Relaxed structures: Hf2ZrTiO8

Biaxial strain was applied to Hf2ZrTiO8 in the (001) plane. Positive strain is tensile. Indices refer to the conventional cell of the ordered crystal (I-42m). The atoms and the rest of the lattice relaxed, so that the only stress is the imposed one.

Hf2ZrTiO8 (I-42m), +1% biaxial strain in the (001) plane, relaxed in PBE (VASP):
{"group": "I-42m", "cell": {"a": 5.096, "c": 10.45}, "sites": [["Hf", "4d", 0, 0.5, 0.25], ["O", "8i", 0.2075, 0.2075, 0.3409], ["O", "8i", 0.2229, 0.2229, 0.0914], ["Ti", "2a", 0, 0, 0], ["Zr", "2b", 0, 0, 0.5]]}

Hf2ZrTiO8 (I-42m), +2% biaxial strain in the (001) plane, relaxed in PBE (VASP):
{"group": "I-42m", "cell": {"a": 5.146, "c": 10.392}, "sites": [["Hf", "4d", 0, 0.5, 0.25], ["O", "8i", 0.2062, 0.2062, 0.3404], ["O", "8i", 0.2222, 0.2222, 0.0912], ["Ti", "2a", 0, 0, 0], ["Zr", "2b", 0, 0, 0.5]]}

Hf2ZrTiO8 (I-42m), +3% biaxial strain in the (001) plane, relaxed in PBE (VASP):
{"group": "I-42m", "cell": {"a": 5.197, "c": 10.334}, "sites": [["Hf", "4d", 0, 0.5, 0.25], ["O", "8i", 0.2046, 0.2046, 0.3401], ["O", "8i", 0.2213, 0.2213, 0.0912], ["Ti", "2a", 0, 0, 0], ["Zr", "2b", 0, 0, 0.5]]}

Hf2ZrTiO8 (I-42m), +3% biaxial strain in the (001) plane, other dimensions held, relaxed in PBE (VASP):
{"group": "I-42m", "cell": {"a": 5.197, "c": 10.513}, "sites": [["Hf", "4d", 0, 0.5, 0.25], ["O", "8i", 0.2045, 0.2045, 0.338], ["O", "8i", 0.2223, 0.2223, 0.0889], ["Ti", "2a", 0, 0, 0], ["Zr", "2b", 0, 0, 0.5]]}
